Relaxed structures: MgPtPdAg

One point defect at a time was put into MgPtPdAg: Pd-on-Mg antisite; Ag vacancy; Pd-on-Pt antisite. The perfect cell has 32 atoms. Its lattice was held, and the atoms relaxed.

MgPtPdAg (Pmmm), relaxed in r2SCAN+D3(BJ):
{"group": "Pmmm", "cell": {"a": 3.827, "b": 3.985, "c": 4.053}, "sites": [["Ag", "1g", 0, 0.5, 0.5], ["Mg", "1a", 0, 0, 0], ["Pd", "1d", 0.5, 0, 0.5], ["Pt", "1f", 0.5, 0.5, 0]]}

A neutral Pd-on-Mg antisite in MgPtPdAg (Pmmm), 32-atom cell, relaxed in r2SCAN:
{"group": "Fmmm", "cell": {"a": 8.167, "b": 15.4, "c": 16.049}, "sites": [["Ag", "16j", 0.25, 0.25, 0.1253], ["Ag", "16n", 0.2478, 0, 0.1239], ["Mg", "4b", 0, 0, 0.5], ["Mg", "8c", 0, 0.25, 0.25], ["Mg", "8h", 0, 0.2494, 0.5], ["Mg", "8i", 0, 0, 0.2515], ["Pd", "4a", 0, 0, 0], ["Pd", "16k", 0.25, 0.1247, 0.25], ["Pd", "16o", 0.2485, 0.1256, 0], ["Pt", "16m", 0, 0.1246, 0.3757], ["Pt", "16m", 0, 0.1255, 0.126]]}

A neutral Pd-on-Mg antisite in MgPtPdAg (Pmmm), 32-atom cell, relaxed in PBEsol:
{"group": "Fmmm", "cell": {"a": 8.038, "b": 15.457, "c": 15.928}, "sites": [["Ag", "16j", 0.25, 0.25, 0.125], ["Ag", "16n", 0.2483, 0, 0.1242], ["Mg", "4b", 0, 0, 0.5], ["Mg", "8c", 0, 0.25, 0.25], ["Mg", "8h", 0, 0.2495, 0.5], ["Mg", "8i", 0, 0, 0.2514], ["Pd", "4a", 0, 0, 0], ["Pd", "16k", 0.25, 0.125, 0.25], ["Pd", "16o", 0.2479, 0.125, 0], ["Pt", "16m", 0, 0.1248, 0.3757], ["Pt", "16m", 0, 0.1249, 0.1254]]}

A neutral Pd-on-Mg antisite in MgPtPdAg (Pmmm), 32-atom cell, relaxed in r2SCAN+D3(BJ):
{"group": "Fmmm", "cell": {"a": 8.106, "b": 15.309, "c": 15.939}, "sites": [["Ag", "16j", 0.25, 0.25, 0.1253], ["Ag", "16n", 0.248, 0, 0.124], ["Mg", "4b", 0, 0, 0.5], ["Mg", "8c", 0, 0.25, 0.25], ["Mg", "8h", 0, 0.2495, 0.5], ["Mg", "8i", 0, 0, 0.2514], ["Pd", "4a", 0, 0, 0], ["Pd", "16k", 0.25, 0.1247, 0.25], ["Pd", "16o", 0.2487, 0.1257, 0], ["Pt", "16m", 0, 0.1247, 0.3756], ["Pt", "16m", 0, 0.1256, 0.1261]]}

A neutral Ag vacancy in MgPtPdAg (Pmmm), 32-atom cell, relaxed in r2SCAN:
{"group": "Fmmm", "cell": {"a": 8.167, "b": 15.4, "c": 16.049}, "sites": [["Ag", "4b", 0, 0, 0.5], ["Ag", "8c", 0, 0.25, 0.25], ["Ag", "8h", 0, 0.2483, 0.5], ["Ag", "8i", 0, 0, 0.2495], ["Mg", "16j", 0.25, 0.25, 0.1259], ["Mg", "16n", 0.2413, 0, 0.1207], ["Pd", "16m", 0, 0.1236, 0.3748], ["Pd", "16m", 0, 0.124, 0.1218], ["Pt", "16k", 0.25, 0.1238, 0.25], ["Pt", "16o", 0.2462, 0.1249, 0]]}

A neutral Ag vacancy in MgPtPdAg (Pmmm), 32-atom cell, relaxed in PBEsol:
{"group": "Fmmm", "cell": {"a": 8.038, "b": 15.457, "c": 15.928}, "sites": [["Ag", "4b", 0, 0, 0.5], ["Ag", "8c", 0, 0.25, 0.25], ["Ag", "8h", 0, 0.2485, 0.5], ["Ag", "8i", 0, 0, 0.2499], ["Mg", "16j", 0.25, 0.25, 0.1258], ["Mg", "16n", 0.241, 0, 0.1206], ["Pd", "16m", 0, 0.1236, 0.3749], ["Pd", "16m", 0, 0.1245, 0.1225], ["Pt", "16k", 0.25, 0.1238, 0.25], ["Pt", "16o", 0.2463, 0.1251, 0]]}

A neutral Ag vacancy in MgPtPdAg (Pmmm), 32-atom cell, relaxed in r2SCAN+D3(BJ):
{"group": "Fmmm", "cell": {"a": 8.106, "b": 15.309, "c": 15.939}, "sites": [["Ag", "4a", 0, 0, 0], ["Ag", "8c", 0, 0.25, 0.25], ["Ag", "8h", 0, 0.2482, 0], ["Ag", "8i", 0, 0, 0.2504], ["Mg", "16j", 0.25, 0.25, 0.1258], ["Mg", "16n", 0.2414, 0, 0.3791], ["Pd", "16m", 0, 0.1236, 0.1251], ["Pd", "16m", 0, 0.1237, 0.3782], ["Pt", "16k", 0.25, 0.1239, 0.25], ["Pt", "16o", 0.2457, 0.1245, 0.5]]}

A neutral Pd-on-Pt antisite in MgPtPdAg (Pmmm), 32-atom cell, relaxed in r2SCAN:
{"group": "Fmmm", "cell": {"a": 8.167, "b": 15.4, "c": 16.049}, "sites": [["Ag", "16k", 0.25, 0.1251, 0.25], ["Ag", "16o", 0.2499, 0.1246, 0.5], ["Mg", "16m", 0, 0.1251, 0.125], ["Mg", "16m", 0, 0.1254, 0.3745], ["Pd", "4b", 0, 0, 0.5], ["Pd", "16j", 0.25, 0.25, 0.1248], ["Pd", "16n", 0.2491, 0, 0.1253], ["Pt", "4a", 0, 0, 0], ["Pt", "8c", 0, 0.25, 0.25], ["Pt", "8h", 0, 0.2489, 0.5], ["Pt", "8i", 0, 0, 0.2512]]}

A neutral Pd-on-Pt antisite in MgPtPdAg (Pmmm), 32-atom cell, relaxed in PBEsol:
{"group": "Fmmm", "cell": {"a": 8.038, "b": 15.457, "c": 15.928}, "sites": [["Ag", "16k", 0.25, 0.1251, 0.25], ["Ag", "16o", 0.25, 0.1246, 0], ["Mg", "16m", 0, 0.1251, 0.3747], ["Mg", "16m", 0, 0.1252, 0.125], ["Pd", "4b", 0, 0, 0.5], ["Pd", "16j", 0.25, 0.25, 0.1248], ["Pd", "16n", 0.2491, 0, 0.1252], ["Pt", "4a", 0, 0, 0], ["Pt", "8c", 0, 0.25, 0.25], ["Pt", "8h", 0, 0.2491, 0.5], ["Pt", "8i", 0, 0, 0.2509]]}

A neutral Pd-on-Pt antisite in MgPtPdAg (Pmmm), 32-atom cell, relaxed in r2SCAN+D3(BJ):
{"group": "Fmmm", "cell": {"a": 8.106, "b": 15.309, "c": 15.939}, "sites": [["Ag", "16k", 0.25, 0.1251, 0.25], ["Ag", "16o", 0.2498, 0.1246, 0], ["Mg", "16m", 0, 0.1251, 0.375], ["Mg", "16m", 0, 0.1253, 0.1254], ["Pd", "4a", 0, 0, 0], ["Pd", "16j", 0.25, 0.25, 0.1248], ["Pd", "16n", 0.2493, 0, 0.3748], ["Pt", "4b", 0, 0, 0.5], ["Pt", "8c", 0, 0.25, 0.25], ["Pt", "8h", 0, 0.249, 0], ["Pt", "8i", 0, 0, 0.249]]}
